Relaxed structures: Ga5AlN6

Biaxial strain was applied to Ga5AlN6 in the (10-10) plane. Positive strain is tensile. The atoms and the rest of the lattice relaxed, so that the only stress is the imposed one.

Ga5AlN6 (P3m1), relaxed in PBE:
{"group": "P3m1", "cell": {"a": 3.203, "c": 15.63}, "sites": [["Al", "1a", 0, 0, 0.4993], ["Ga", "1a", 0, 0, 0.1677], ["Ga", "1a", 0, 0, 0.8316], ["Ga", "1c", "2/3", "1/3", 0.3359], ["Ga", "1c", "2/3", "1/3", 0.6636], ["Ga", "1c", "2/3", "1/3", 0.9996], ["N", "1a", 0, 0, 0.2941], ["N", "1a", 0, 0, 0.6213], ["N", "1a", 0, 0, 0.958], ["N", "1c", "2/3", "1/3", 0.1261], ["N", "1c", "2/3", "1/3", 0.4627], ["N", "1c", "2/3", "1/3", 0.79]]}

Ga5AlN6 (P3m1), -1.2% biaxial strain in the (10-10) plane, relaxed in PBE:
{"group": "Cm", "cell": {"a": 5.589, "b": 3.165, "c": 15.443, "beta": 90.01}, "sites": [["Al", "2a", 0.4996, 0.5, 0.499], ["Ga", "2a", 0.1671, 0.5, 0.6633], ["Ga", "2a", 0.1672, 0.5, 0.9994], ["Ga", "2a", 0.1673, 0.5, 0.3357], ["Ga", "2a", 0.4994, 0.5, 0.8313], ["Ga", "2a", 0.4995, 0.5, 0.1674], ["N", "2a", 0.1684, 0.5, 0.463], ["N", "2a", 0.1685, 0.5, 0.7902], ["N", "2a", 0.1686, 0.5, 0.1264], ["N", "2a", 0.498, 0.5, 0.6216], ["N", "2a", 0.4981, 0.5, 0.9583], ["N", "2a", 0.4982, 0.5, 0.2944]]}

Ga5AlN6 (P3m1), -1.2% biaxial strain in the (10-10) plane, relaxed in r2SCAN:
{"group": "Cm", "cell": {"a": 5.533, "b": 3.132, "c": 15.276, "beta": 90.01}, "sites": [["Al", "2a", 0.4996, 0.5, 0.499], ["Ga", "2a", 0.1672, 0.5, 0.6635], ["Ga", "2a", 0.1673, 0.5, 0.9993], ["Ga", "2a", 0.1674, 0.5, 0.3354], ["Ga", "2a", 0.4993, 0.5, 0.8314], ["Ga", "2a", 0.4994, 0.5, 0.1673], ["N", "2a", 0.1684, 0.5, 0.4627], ["N", "2a", 0.1685, 0.5, 0.7905], ["N", "2a", 0.1686, 0.5, 0.1263], ["N", "2a", 0.498, 0.5, 0.6219], ["N", "2a", 0.498, 0.5, 0.9584], ["N", "2a", 0.4982, 0.5, 0.2942]]}

Ga5AlN6 (P3m1), -2.4% biaxial strain in the (10-10) plane, relaxed in PBE:
{"group": "Cm", "cell": {"a": 5.632, "b": 3.126, "c": 15.255, "beta": 90.01}, "sites": [["Al", "2a", 0.4992, 0.5, 0.4987], ["Ga", "2a", 0.1677, 0.5, 0.6629], ["Ga", "2a", 0.1678, 0.5, 0.9991], ["Ga", "2a", 0.1681, 0.5, 0.3354], ["Ga", "2a", 0.4987, 0.5, 0.831], ["Ga", "2a", 0.4989, 0.5, 0.1671], ["N", "2a", 0.1702, 0.5, 0.4633], ["N", "2a", 0.1704, 0.5, 0.7905], ["N", "2a", 0.1706, 0.5, 0.1267], ["N", "2a", 0.4959, 0.5, 0.6218], ["N", "2a", 0.4961, 0.5, 0.9586], ["N", "2a", 0.4963, 0.5, 0.2948]]}

Ga5AlN6 (P3m1), -2.4% biaxial strain in the (10-10) plane, relaxed in r2SCAN:
{"group": "Cm", "cell": {"a": 5.577, "b": 3.094, "c": 15.091, "beta": 90.01}, "sites": [["Al", "2a", 0.4991, 0.5, 0.4987], ["Ga", "2a", 0.1678, 0.5, 0.6632], ["Ga", "2a", 0.168, 0.5, 0.999], ["Ga", "2a", 0.1683, 0.5, 0.3351], ["Ga", "2a", 0.4985, 0.5, 0.831], ["Ga", "2a", 0.4987, 0.5, 0.167], ["N", "2a", 0.1702, 0.5, 0.4631], ["N", "2a", 0.1704, 0.5, 0.7908], ["N", "2a", 0.1706, 0.5, 0.1267], ["N", "2a", 0.4959, 0.5, 0.6222], ["N", "2a", 0.4961, 0.5, 0.9587], ["N", "2a", 0.4963, 0.5, 0.2946]]}

Ga5AlN6 (P3m1), -3.6% biaxial strain in the (10-10) plane, relaxed in PBE:
{"group": "Cm", "cell": {"a": 5.678, "b": 3.088, "c": 15.068, "beta": 90.02}, "sites": [["Al", "2a", 0.4987, 0.5, 0.4983], ["Ga", "2a", 0.1683, 0.5, 0.6625], ["Ga", "2a", 0.1686, 0.5, 0.9987], ["Ga", "2a", 0.169, 0.5, 0.3351], ["Ga", "2a", 0.4979, 0.5, 0.8306], ["Ga", "2a", 0.4982, 0.5, 0.1668], ["N", "2a", 0.172, 0.5, 0.4637], ["N", "2a", 0.1723, 0.5, 0.7909], ["N", "2a", 0.1726, 0.5, 0.1271], ["N", "2a", 0.4938, 0.5, 0.6222], ["N", "2a", 0.4941, 0.5, 0.959], ["N", "2a", 0.4945, 0.5, 0.2952]]}

Ga5AlN6 (P3m1), -3.6% biaxial strain in the (10-10) plane, relaxed in r2SCAN:
{"group": "Cm", "cell": {"a": 5.624, "b": 3.056, "c": 14.905, "beta": 90.02}, "sites": [["Al", "2a", 0.4985, 0.5, 0.4983], ["Ga", "2a", 0.1686, 0.5, 0.6627], ["Ga", "2a", 0.1688, 0.5, 0.9986], ["Ga", "2a", 0.1692, 0.5, 0.3348], ["Ga", "2a", 0.4977, 0.5, 0.8306], ["Ga", "2a", 0.498, 0.5, 0.1666], ["N", "2a", 0.172, 0.5, 0.4635], ["N", "2a", 0.1723, 0.5, 0.7911], ["N", "2a", 0.1726, 0.5, 0.1271], ["N", "2a", 0.4938, 0.5, 0.6225], ["N", "2a", 0.4941, 0.5, 0.9591], ["N", "2a", 0.4944, 0.5, 0.2951]]}

Ga5AlN6 (P3m1), -3.6% biaxial strain in the (10-10) plane, other dimensions held, relaxed in PBE:
{"group": "Cm", "cell": {"a": 5.548, "b": 3.088, "c": 15.068, "beta": 90.0}, "sites": [["Al", "2a", 0.4991, 0.5, 0.5014], ["Ga", "2a", 0.1677, 0.5, 0.3371], ["Ga", "2a", 0.1679, 0.5, 0.0009], ["Ga", "2a", 0.1682, 0.5, 0.6645], ["Ga", "2a", 0.4986, 0.5, 0.1691], ["Ga", "2a", 0.4988, 0.5, 0.8328], ["N", "2a", 0.1702, 0.5, 0.5366], ["N", "2a", 0.1703, 0.5, 0.2095], ["N", "2a", 0.1706, 0.5, 0.8733], ["N", "2a", 0.4959, 0.5, 0.3782], ["N", "2a", 0.4962, 0.5, 0.0414], ["N", "2a", 0.4964, 0.5, 0.7052]]}

Ga5AlN6 (P3m1), -3.6% biaxial strain in the (10-10) plane, other dimensions held, relaxed in r2SCAN:
{"group": "Cm", "cell": {"a": 5.49, "b": 3.056, "c": 14.905, "beta": 90.0}, "sites": [["Al", "2a", 0.499, 0.5, 0.5014], ["Ga", "2a", 0.1678, 0.5, 0.3369], ["Ga", "2a", 0.168, 0.5, 0.001], ["Ga", "2a", 0.1684, 0.5, 0.6647], ["Ga", "2a", 0.4984, 0.5, 0.169], ["Ga", "2a", 0.4987, 0.5, 0.833], ["N", "2a", 0.1702, 0.5, 0.5368], ["N", "2a", 0.1703, 0.5, 0.2093], ["N", "2a", 0.1706, 0.5, 0.8733], ["N", "2a", 0.496, 0.5, 0.3779], ["N", "2a", 0.4962, 0.5, 0.0413], ["N", "2a", 0.4965, 0.5, 0.7053]]}
